KCuS (Cmcm)

This crystal was modelled from AgCuS (Cmc21) by replacing Ag by K.

How was it computed?
VASP relaxed the cell in r2SCAN, with PBE PAW potentials (S, K_sv, Cu), a 520 eV cutoff, Gaussian smearing of 0.1 eV. That geometry also served for the hybrid HSE06 (VASP). A copy was also relaxed with PBEsol (VASP).

Computing times, on virtual CPUs of a shared Intel Xeon server
Method | k-points | One run
r2SCAN (VASP) | 11×11×5 | 5.1 min on 6 CPUs
PBEsol (VASP) | 11×11×5 | 3.5 min on 1 CPU
r2SCAN+D4 (VASP) | 11×11×5 | 7.5 min on 4 CPUs
TASK (VASP) | 11×11×5 | 21 min on 2 CPUs
HSE06 (VASP) | 6×6×3 | 8.9 min on 16 CPUs
One run is the wall time to compute the 6-atom cell from scratch, at fixed geometry with those k-points, plus any analysis of its bands, orbitals and charges, which differs between methods.

An atom moved by 0.9 Å as the cell relaxed, so its bonds may not be those that it was built with. To within 0.02 Å, the relaxed crystal has the higher symmetry P63/mmc. In a test of crystals so near a higher symmetry, about one in twenty had stopped over 1 meV per atom short of its minimum. The formation energy's elemental references include the S8 molecule.

Where are the atoms?
The crystal is orthorhombic (Cmcm). Its primitive cell in extended XYZ format, in Å:
6
Lattice="1.9803 -3.4298 0 1.9803 3.4298 0 0 0 9.4928" pbc="T T T"
S 1.98 -1.143 2.364
S 1.98 1.143 7.11
Cu 1.98 -1.144 7.11
Cu 1.98 1.144 2.364
K 0 0 4.737
K 0 0 9.483

What is known of its stability?
At 0 K, the machine-learned potential PET-MAD-S 1.6 finds no imaginary vibration in a supercell of 24 atoms.

What does the calculation predict?
Band gap (eV): r2SCAN gives 0.86, HSE06 gives 1.67, PBEsol gives 0.48
Formation energy (eV/atom): r2SCAN gives −0.851, PBEsol gives −0.721
Volume per atom (Å³): r2SCAN gives 21.49, PBEsol gives 21.05
Harmonic-mean electron mass (m_e): r2SCAN gives 0.198, PBEsol gives 0.139
Harmonic-mean hole mass (m_e): r2SCAN gives 0.33, PBEsol gives 0.24

In r2SCAN the gap is direct; the valence edge is mainly Cu d and S p; the conduction edge is mainly S s, Cu d and Cu s.